Relaxed structures: Li2Be2CS

In Li2Be2CS, every C atom was replaced by Si or Ge. Each began in the structure of Li2Be2CS, and the atoms and the lattice relaxed within its symmetry.

Li2Be2CS (P4mm), relaxed in PBE (Quantum ESPRESSO):
{"group": "P4mm", "cell": {"a": 3.301, "c": 5.68}, "sites": [["Be", "2c", 0, 0.5, 0.0471], ["C", "1a", 0, 0, 0.1818], ["Li", "1a", 0, 0, 0.6015], ["Li", "1b", 0.5, 0.5, 0.3525], ["S", "1b", 0.5, 0.5, 0.7699]]}
